Relaxed structures: SiBr4

Biaxial strain was applied to SiBr4 in the (100) plane. Positive strain is tensile. The atoms and the rest of the lattice relaxed, so that the only stress is the imposed one.

SiBr4 (P21/c), relaxed in r2SCAN+D3(BJ) (VASP):
{"group": "P2_1/c", "cell": {"a": 10.065, "b": 6.681, "c": 10.169, "beta": 102.2}, "sites": [["Br", "4e", 0.0802, 0.5795, 0.6979], ["Br", "4e", 0.1931, 0.1154, 0.584], ["Br", "4e", 0.3036, 0.5807, 0.4667], ["Br", "4e", 0.4276, 0.0708, 0.3082], ["Si", "4e", 0.2514, 0.0741, 0.139]]}

SiBr4 (P21/c), relaxed in rev-vdW-DF2 (VASP):
{"group": "P2_1/c", "cell": {"a": 9.98, "b": 6.645, "c": 10.087, "beta": 102.04}, "sites": [["Br", "4e", 0.0775, 0.5811, 0.6979], ["Br", "4e", 0.1921, 0.1099, 0.5818], ["Br", "4e", 0.3052, 0.5821, 0.4625], ["Br", "4e", 0.4308, 0.072, 0.3096], ["Si", "4e", 0.2518, 0.0751, 0.1378]]}

SiBr4 (P21/c), +0.5% biaxial strain in the (100) plane, relaxed in r2SCAN+D3(BJ) (VASP):
{"group": "P2_1/c", "cell": {"a": 10.036, "b": 6.71, "c": 10.223, "beta": 102.2}, "sites": [["Br", "4e", 0.0801, 0.5793, 0.6977], ["Br", "4e", 0.193, 0.1172, 0.5834], ["Br", "4e", 0.3036, 0.581, 0.4673], ["Br", "4e", 0.4281, 0.0712, 0.307], ["Si", "4e", 0.2515, 0.0737, 0.1386]]}

SiBr4 (P21/c), +0.5% biaxial strain in the (100) plane, relaxed in rev-vdW-DF2 (VASP):
{"group": "P2_1/c", "cell": {"a": 9.954, "b": 6.679, "c": 10.137, "beta": 102.09}, "sites": [["Br", "4e", 0.0775, 0.581, 0.698], ["Br", "4e", 0.1918, 0.112, 0.5817], ["Br", "4e", 0.3051, 0.5821, 0.4633], ["Br", "4e", 0.4314, 0.0723, 0.3089], ["Si", "4e", 0.2518, 0.0746, 0.1378]]}

SiBr4 (P21/c), +1% biaxial strain in the (100) plane, relaxed in r2SCAN+D3(BJ) (VASP):
{"group": "P2_1/c", "cell": {"a": 10.023, "b": 6.744, "c": 10.274, "beta": 102.35}, "sites": [["Br", "4e", 0.0801, 0.5791, 0.6984], ["Br", "4e", 0.1926, 0.119, 0.5846], ["Br", "4e", 0.3032, 0.5803, 0.4688], ["Br", "4e", 0.4286, 0.0711, 0.3073], ["Si", "4e", 0.2514, 0.0735, 0.1395]]}

SiBr4 (P21/c), +1% biaxial strain in the (100) plane, relaxed in rev-vdW-DF2 (VASP):
{"group": "P2_1/c", "cell": {"a": 9.93, "b": 6.712, "c": 10.188, "beta": 102.13}, "sites": [["Br", "4e", 0.0775, 0.5809, 0.6983], ["Br", "4e", 0.1915, 0.1141, 0.5817], ["Br", "4e", 0.3049, 0.5822, 0.4642], ["Br", "4e", 0.4319, 0.0726, 0.3083], ["Si", "4e", 0.2519, 0.0742, 0.1379]]}

SiBr4 (P21/c), +1.5% biaxial strain in the (100) plane, relaxed in r2SCAN+D3(BJ) (VASP):
{"group": "P2_1/c", "cell": {"a": 9.999, "b": 6.777, "c": 10.325, "beta": 102.39}, "sites": [["Br", "4e", 0.0802, 0.579, 0.6987], ["Br", "4e", 0.1923, 0.1212, 0.5844], ["Br", "4e", 0.3031, 0.5805, 0.4698], ["Br", "4e", 0.4292, 0.0715, 0.3065], ["Si", "4e", 0.2515, 0.073, 0.1396]]}

SiBr4 (P21/c), +1.5% biaxial strain in the (100) plane, relaxed in rev-vdW-DF2 (VASP):
{"group": "P2_1/c", "cell": {"a": 9.903, "b": 6.745, "c": 10.238, "beta": 102.14}, "sites": [["Br", "4e", 0.0775, 0.581, 0.6985], ["Br", "4e", 0.1912, 0.1165, 0.5814], ["Br", "4e", 0.3049, 0.5827, 0.465], ["Br", "4e", 0.4325, 0.0728, 0.3074], ["Si", "4e", 0.252, 0.0735, 0.1378]]}

SiBr4 (P21/c), +1.5% biaxial strain in the (100) plane, other dimensions held, relaxed in r2SCAN+D3(BJ) (VASP):
{"group": "P2_1/c", "cell": {"a": 10.078, "b": 6.777, "c": 10.325, "beta": 102.44}, "sites": [["Br", "4e", 0.0811, 0.5783, 0.6985], ["Br", "4e", 0.1928, 0.1205, 0.5849], ["Br", "4e", 0.3025, 0.5798, 0.4699], ["Br", "4e", 0.4279, 0.0714, 0.3068], ["Si", "4e", 0.2514, 0.0735, 0.1398]]}

SiBr4 (P21/c), +1.5% biaxial strain in the (100) plane, other dimensions held, relaxed in rev-vdW-DF2 (VASP):
{"group": "P2_1/c", "cell": {"a": 9.986, "b": 6.745, "c": 10.238, "beta": 102.21}, "sites": [["Br", "4e", 0.0784, 0.5804, 0.6983], ["Br", "4e", 0.1918, 0.1159, 0.5822], ["Br", "4e", 0.3044, 0.5818, 0.4653], ["Br", "4e", 0.4311, 0.0724, 0.3078], ["Si", "4e", 0.2518, 0.0739, 0.1382]]}
